Relaxed structures: NaSe2

In NaSe2, one Na atom in 16 (site 1 of 2) was replaced by Mg or Sr. All runs used one cell of 48 atoms, in which the atoms and the lattice relaxed.

Mg substituting for Na (site 1 of 2) in NaSe2 (I-42d), 1 in 16, relaxed in r2SCAN (doubtful: the k-mesh, or the interpolation on it, may be too coarse):
48
Lattice="-0.009 -10.2095 0 -10.2912 -0.0092 0 0 0 -12.0563" pbc="T T T"
Se -2.069 -10.067 -11.368
Se -8.231 -0.152 -11.368
Na -0.005 -5.105 -11.307
Se -3.797 -6.599 -11.011
Se -6.503 -3.62 -11.011
Na -7.668 -7.677 -10.412
Na -2.633 -2.541 -10.412
Se -3.772 -8.827 -10.206
Se -6.528 -1.391 -10.206
Se -2.429 -5.312 -9.572
Se -7.871 -4.907 -9.572
Mg 0 0 -9.638
Se -10.182 -7.687 -8.627
Se -0.119 -2.532 -8.627
Na -5.15 -5.109 -8.275
Se -6.439 -9.243 -7.846
Se -3.861 -0.975 -7.846
Na -2.628 -7.703 -7.475
Na -7.672 -2.515 -7.475
Se -8.955 -9.291 -7.325
Se -1.345 -0.928 -7.325
Na -0.005 -5.105 -6.919
Se -5.396 -7.532 -6.571
Se -4.904 -2.687 -6.571
Se -2.715 -5.229 -5.538
Se -7.586 -4.99 -5.538
Na -5.146 -0.005 -5.192
Se -1.235 -8.766 -4.882
Se -9.066 -1.453 -4.882
Na -7.774 -7.76 -4.61
Na -2.526 -2.459 -4.61
Se -1.208 -6.498 -4.191
Se -9.092 -3.72 -4.191
Na -5.15 -5.109 -3.768
Se -2.755 -9.967 -3.495
Se -7.546 -0.252 -3.495
Se -5.328 -7.866 -2.4
Se -4.972 -2.353 -2.4
Na 0 0 -2.248
Se -8.825 -6.358 -1.921
Se -1.476 -3.861 -1.921
Na -2.524 -7.541 -1.603
Na -7.776 -2.678 -1.603
Se -6.615 -6.355 -1.085
Se -3.685 -3.864 -1.085
Na -5.146 -0.005 -0.625
Se -10.107 -7.813 -0.549
Se -0.193 -2.406 -0.549

Mg substituting for Na (site 1 of 2) in NaSe2 (I-42d), 1 in 16, relaxed in PBEsol (doubtful: the k-mesh, or the interpolation on it, may be too coarse):
48
Lattice="-0.0711 -9.9442 0 -10.106 -0.0717 0 0 0 -12.0171" pbc="T T T"
Se -2.094 -9.863 -11.407
Se -8.083 -0.153 -11.407
Na -0.036 -4.972 -11.271
Se -3.839 -6.407 -10.943
Se -6.338 -3.609 -10.943
Na -7.447 -7.544 -10.301
Na -2.73 -2.472 -10.301
Se -3.797 -8.66 -10.17
Se -6.38 -1.356 -10.17
Mg 0 0 -9.685
Se -2.367 -5.19 -9.529
Se -7.81 -4.826 -9.529
Se -10.08 -7.497 -8.632
Se -0.097 -2.519 -8.632
Na -5.089 -5.008 -8.285
Se -6.358 -9.146 -7.785
Se -3.819 -0.87 -7.785
Na -2.649 -7.539 -7.435
Na -7.528 -2.477 -7.435
Se -8.913 -9.178 -7.33
Se -1.264 -0.838 -7.33
Na -0.036 -4.972 -6.897
Se -5.407 -7.332 -6.539
Se -4.77 -2.684 -6.539
Se -7.421 -5.008 -5.583
Se -2.756 -5.008 -5.583
Na -5.053 -0.036 -5.128
Se -1.257 -8.572 -4.856
Se -8.92 -1.444 -4.856
Na -7.804 -7.649 -4.568
Na -2.374 -2.367 -4.568
Se -1.202 -6.27 -4.233
Se -8.975 -3.746 -4.233
Na -5.089 -5.008 -3.774
Se -2.82 -9.686 -3.426
Se -7.357 -0.33 -3.426
Se -5.239 -7.737 -2.438
Se -4.938 -2.279 -2.438
Na 0 0 -2.279
Se -8.771 -6.238 -1.873
Se -1.406 -3.778 -1.873
Na -2.531 -7.189 -1.596
Na -7.647 -2.827 -1.596
Se -6.523 -6.212 -1.101
Se -3.654 -3.804 -1.101
Na -5.053 -0.036 -0.611
Se -10.013 -7.756 -0.495
Se -0.164 -2.26 -0.495

Mg substituting for Na (site 1 of 2) in NaSe2 (I-42d), 1 in 16, relaxed in r2SCAN+D3(BJ) (doubtful: the k-mesh, or the interpolation on it, may be too coarse):
48
Lattice="-0.016 -10.0886 0 -10.1803 -0.0162 0 0 0 -11.8743" pbc="T T T"
Se -2.079 -9.96 -11.227
Se -8.118 -0.145 -11.227
Na -0.008 -5.044 -11.146
Se -3.789 -6.498 -10.84
Se -6.407 -3.607 -10.84
Na -7.532 -7.6 -10.246
Na -2.665 -2.505 -10.246
Se -3.766 -8.725 -10.037
Se -6.43 -1.38 -10.037
Mg 0 0 -9.522
Se -2.39 -5.229 -9.417
Se -7.806 -4.875 -9.417
Se -10.083 -7.582 -8.509
Se -0.114 -2.522 -8.509
Na -5.098 -5.052 -8.171
Se -6.368 -9.145 -7.723
Se -3.828 -0.96 -7.723
Na -2.599 -7.62 -7.361
Na -7.598 -2.485 -7.361
Se -8.877 -9.194 -7.204
Se -1.32 -0.911 -7.204
Na -0.008 -5.044 -6.818
Se -5.33 -7.426 -6.458
Se -4.866 -2.679 -6.458
Se -2.701 -5.151 -5.467
Se -7.495 -4.954 -5.467
Na -5.09 -0.008 -5.101
Se -1.214 -8.677 -4.81
Se -8.982 -1.427 -4.81
Na -7.737 -7.679 -4.549
Na -2.46 -2.426 -4.549
Se -1.183 -6.411 -4.127
Se -9.014 -3.694 -4.127
Na -5.098 -5.052 -3.709
Se -2.742 -9.864 -3.422
Se -7.454 -0.241 -3.422
Se -5.261 -7.789 -2.382
Se -4.935 -2.316 -2.382
Na 0 0 -2.226
Se -8.747 -6.279 -1.898
Se -1.449 -3.826 -1.898
Na -2.506 -7.43 -1.57
Na -7.69 -2.675 -1.57
Se -6.538 -6.274 -1.068
Se -3.658 -3.831 -1.068
Na -5.09 -0.008 -0.606
Se -10.015 -7.744 -0.527
Se -0.182 -2.361 -0.527

Sr substituting for Na (site 1 of 2) in NaSe2 (I-42d), 1 in 16, relaxed in r2SCAN:
48
Lattice="-0.0064 -10.2263 0 -10.4286 -0.0052 0 0 0 -12.0603" pbc="T T T"
Se -2.554 -10.075 -11.569
Se -7.881 -0.157 -11.569
Na -0.003 -5.113 -11.306
Se -3.935 -6.549 -10.966
Se -6.5 -3.682 -10.966
Na -7.547 -7.657 -10.455
Na -2.888 -2.574 -10.455
Se -4.01 -8.793 -10.156
Se -6.425 -1.438 -10.156
Sr 0 0 -9.866
Se -2.439 -5.313 -9.591
Se -7.996 -4.918 -9.591
Se -10.263 -7.469 -8.483
Se -0.172 -2.763 -8.483
Na -5.217 -5.116 -8.33
Se -6.608 -9.104 -7.883
Se -3.827 -1.128 -7.883
Na -2.643 -7.622 -7.489
Na -7.792 -2.61 -7.489
Se -9.006 -9.063 -7.212
Se -1.429 -1.169 -7.212
Na -0.003 -5.113 -6.663
Se -5.427 -7.503 -6.584
Se -5.008 -2.729 -6.584
Se -2.777 -5.27 -5.478
Se -7.658 -4.961 -5.478
Na -5.214 -0.003 -5.286
Se -1.274 -8.771 -4.913
Se -9.161 -1.46 -4.913
Na -7.81 -7.717 -4.555
Na -2.625 -2.514 -4.555
Se -1.275 -6.527 -4.117
Se -9.16 -3.704 -4.117
Na -5.217 -5.116 -3.791
Se -2.809 -9.999 -3.57
Se -7.626 -0.233 -3.57
Se -5.452 -7.813 -2.467
Se -4.983 -2.419 -2.467
Na 0 0 -2.409
Se -8.986 -6.399 -1.823
Se -1.449 -3.832 -1.823
Na -2.642 -7.651 -1.547
Na -7.793 -2.58 -1.547
Se -6.738 -6.365 -1.082
Se -3.697 -3.867 -1.082
Na -5.214 -0.003 -0.821
Se -10.297 -7.93 -0.546
Se -0.138 -2.302 -0.546

Sr substituting for Na (site 1 of 2) in NaSe2 (I-42d), 1 in 16, relaxed in PBEsol:
48
Lattice="-0.0373 -9.972 0 -10.1889 -0.0367 0 0 0 -12.0663" pbc="T T T"
Se -2.454 -9.859 -11.641
Se -7.772 -0.149 -11.641
Na -0.019 -4.986 -11.307
Se -3.878 -6.359 -10.938
Se -6.348 -3.65 -10.938
Na -7.303 -7.498 -10.468
Na -2.923 -2.511 -10.468
Se -3.95 -8.637 -10.189
Se -6.276 -1.372 -10.189
Sr 0 0 -9.855
Se -2.337 -5.169 -9.549
Se -7.889 -4.839 -9.549
Se -10.066 -7.273 -8.518
Se -0.16 -2.736 -8.518
Na -5.113 -5.004 -8.338
Se -6.446 -8.969 -7.862
Se -3.78 -1.04 -7.862
Na -2.609 -7.525 -7.476
Na -7.617 -2.484 -7.476
Se -8.859 -8.914 -7.225
Se -1.367 -1.095 -7.225
Na -0.019 -4.986 -6.683
Se -5.342 -7.293 -6.561
Se -4.884 -2.716 -6.561
Se -2.789 -5.093 -5.542
Se -7.437 -4.916 -5.542
Na -5.094 -0.018 -5.253
Se -1.242 -8.592 -4.901
Se -8.984 -1.417 -4.901
Na -7.766 -7.564 -4.529
Na -2.46 -2.444 -4.529
Se -1.237 -6.313 -4.168
Se -8.99 -3.696 -4.168
Na -5.113 -5.004 -3.789
Se -2.821 -9.744 -3.52
Se -7.406 -0.265 -3.52
Se -5.31 -7.69 -2.51
Se -4.916 -2.319 -2.51
Na 0 0 -2.393
Se -8.833 -6.204 -1.799
Se -1.393 -3.804 -1.799
Na -2.593 -7.328 -1.554
Na -7.633 -2.68 -1.554
Se -6.553 -6.183 -1.115
Se -3.673 -3.826 -1.115
Na -5.094 -0.018 -0.796
Se -10.097 -7.798 -0.524
Se -0.13 -2.21 -0.524

Sr substituting for Na (site 1 of 2) in NaSe2 (I-42d), 1 in 16, relaxed in r2SCAN+D3(BJ):
48
Lattice="-0.0065 -10.1107 0 -10.3156 -0.0053 0 0 0 -11.8901" pbc="T T T"
Se -2.529 -9.969 -11.433
Se -7.793 -0.147 -11.433
Na -0.003 -5.055 -11.154
Se -3.9 -6.46 -10.811
Se -6.422 -3.656 -10.811
Na -7.44 -7.579 -10.309
Na -2.882 -2.537 -10.309
Se -3.979 -8.703 -10.006
Se -6.343 -1.413 -10.006
Sr 0 0 -9.737
Se -2.395 -5.234 -9.442
Se -7.927 -4.883 -9.442
Se -10.156 -7.365 -8.368
Se -0.166 -2.751 -8.368
Na -5.161 -5.058 -8.225
Se -6.527 -9.018 -7.761
Se -3.795 -1.098 -7.761
Na -2.61 -7.561 -7.386
Na -7.712 -2.555 -7.386
Se -8.919 -8.964 -7.088
Se -1.403 -1.152 -7.088
Na -0.003 -5.055 -6.563
Se -5.352 -7.401 -6.479
Se -4.97 -2.715 -6.479
Se -2.76 -5.197 -5.417
Se -7.562 -4.919 -5.417
Na -5.158 -0.003 -5.201
Se -1.245 -8.683 -4.848
Se -9.078 -1.433 -4.848
Na -7.755 -7.63 -4.486
Na -2.567 -2.487 -4.486
Se -1.249 -6.44 -4.057
Se -9.073 -3.676 -4.057
Na -5.161 -5.058 -3.736
Se -2.785 -9.896 -3.503
Se -7.537 -0.22 -3.503
Se -5.374 -7.734 -2.452
Se -4.948 -2.382 -2.452
Na 0 0 -2.372
Se -8.895 -6.311 -1.808
Se -1.427 -3.805 -1.808
Na -2.615 -7.528 -1.526
Na -7.707 -2.588 -1.526
Se -6.649 -6.275 -1.071
Se -3.673 -3.841 -1.071
Na -5.158 -0.003 -0.816
Se -10.201 -7.841 -0.528
Se -0.121 -2.275 -0.528
